Relaxed structures: Mn3Si

In Mn3Si, one Mn atom in 24 (next to 8 Mn) was replaced by Cu or Zn. All runs used one cell of 32 atoms, in which the atoms and the lattice relaxed.

Cu substituting for Mn (next to 8 Mn) in Mn3Si (Fm-3m), 1 in 24, spin-polarized, relaxed in r2SCAN (doubtful):
{"group": "Fm-3m", "cell": {"a": 11.659}, "sites": [["Cu", "4a", 0, 0, 0], ["Mn", "4b", 0, 0, 0.5], ["Mn", "24d", 0, 0.25, 0.25], ["Mn", "32f", 0.1244, 0.1244, 0.1244], ["Mn", "32f", 0.1259, 0.1259, 0.3741], ["Si", "8c", 0.25, 0.25, 0.25], ["Si", "24e", 0, 0, 0.2428]]}

Cu substituting for Mn (next to 8 Mn) in Mn3Si (Fm-3m), 1 in 24, spin-polarized, relaxed in PBEsol (doubtful: the cells may be in different spin or electronic states, so their differences needn't come from the stated change):
{"group": "Fm-3m", "cell": {"a": 11.107}, "sites": [["Cu", "4a", 0, 0, 0], ["Mn", "4b", 0, 0, 0.5], ["Mn", "24d", 0, 0.25, 0.25], ["Mn", "32f", 0.1245, 0.1245, 0.1245], ["Mn", "32f", 0.1254, 0.1254, 0.3746], ["Si", "8c", 0.25, 0.25, 0.25], ["Si", "24e", 0, 0, 0.2518]]}

Zn substituting for Mn (next to 8 Mn) in Mn3Si (Fm-3m), 1 in 24, spin-polarized, relaxed in r2SCAN (doubtful):
{"group": "Fm-3m", "cell": {"a": 11.267}, "sites": [["Mn", "4b", 0, 0, 0.5], ["Mn", "24d", 0, 0.25, 0.25], ["Mn", "32f", 0.1241, 0.1241, 0.1241], ["Mn", "32f", 0.1265, 0.1265, 0.3735], ["Si", "8c", 0.25, 0.25, 0.25], ["Si", "24e", 0, 0, 0.2567], ["Zn", "4a", 0, 0, 0]]}

Zn substituting for Mn (next to 8 Mn) in Mn3Si (Fm-3m), 1 in 24, spin-polarized, relaxed in PBEsol (doubtful: the cells may be in different spin or electronic states, so their differences needn't come from the stated change):
{"group": "Fm-3m", "cell": {"a": 11.129}, "sites": [["Mn", "4b", 0, 0, 0.5], ["Mn", "24d", 0, 0.25, 0.25], ["Mn", "32f", 0.1249, 0.1249, 0.1249], ["Mn", "32f", 0.1255, 0.1255, 0.3745], ["Si", "8c", 0.25, 0.25, 0.25], ["Si", "24e", 0, 0, 0.2528], ["Zn", "4a", 0, 0, 0]]}
